Computed properties of RbYIn2Br6 (R3)

This crystal was modelled from RbYIn2Cl6 (R3) by replacing Cl by Br.

Method
Structure relaxed by PBEsol in our DFT code. Also run on that structure: the hybrid HSE06 (VASP). Relaxed separately: the machine-learned potential SevenNet-0 and r2SCAN (our DFT code).

Computing times, on virtual CPUs of a shared AMD EPYC server
Method | k-points | One run
PBEsol (our DFT code) | 4×4×4 | 26 s on 1 CPU
TM (VASP) | 4×4×4 | not given
r2SCAN (our DFT code) | 4×4×4 | 40 s on 1 CPU
HSE06 (VASP) | 2×2×2 | not given
HISS (our DFT code) | 2×2×2 | 54 s on 1 CPU
SevenNet-0 | n/a | under 1 s on 1 CPU
One run is the wall time to compute the 10-atom cell from scratch, at fixed geometry with those k-points, plus any analysis of its bands, orbitals and charges, which differs between methods.

The formation energy's elemental references include the Br2 molecule.

Properties
Band gap (eV): PBEsol gives 2.87, HSE06 gives 3.73, r2SCAN gives 3.58
Formation energy (eV/atom): PBEsol gives −1.477, SevenNet-0 gives −1.516, r2SCAN gives −1.670
Volume per atom (Å³): PBEsol gives 38.14, SevenNet-0 gives 41.46, r2SCAN gives 39.53
Mean static permittivity: PBEsol gives 10.8
Bulk modulus (GPa): PBEsol gives 13, SevenNet-0 gives 12
Harmonic-mean electron mass (m_e): PBEsol gives 2.031, r2SCAN gives 1.884

In PBEsol the gap is indirect; the valence edge is mainly Br p and In s.

Stability
At 0 K, PBEsol finds no imaginary vibration at the zone centre, though r2SCAN finds almost no stiffness against one strain.

Structure
The crystal is trigonal (R3). Its primitive cell in POSCAR format:
RbYIn2Br6
1.0
4.0137 2.3173 6.8346
-4.0137 2.3173 6.8346
0 -4.6346 6.8346
Br Rb Y In
6 1 1 2
Direct
0.1685 0.4041 0.7481
0.4041 0.7481 0.1685
0.7481 0.1685 0.4041
0.5867 0.3347 0.8753
0.3347 0.8753 0.5867
0.8753 0.5867 0.3347
0.9996 0.9996 0.9996
0.5121 0.5121 0.5121
0.7129 0.7129 0.7129
0.2003 0.2003 0.2003

Rb has 6 Br at 3.33 to 3.46 Å; Y has 6 Br at 2.76 to 2.81 Å; In has 6 Br at 3.19 to 3.32 Å.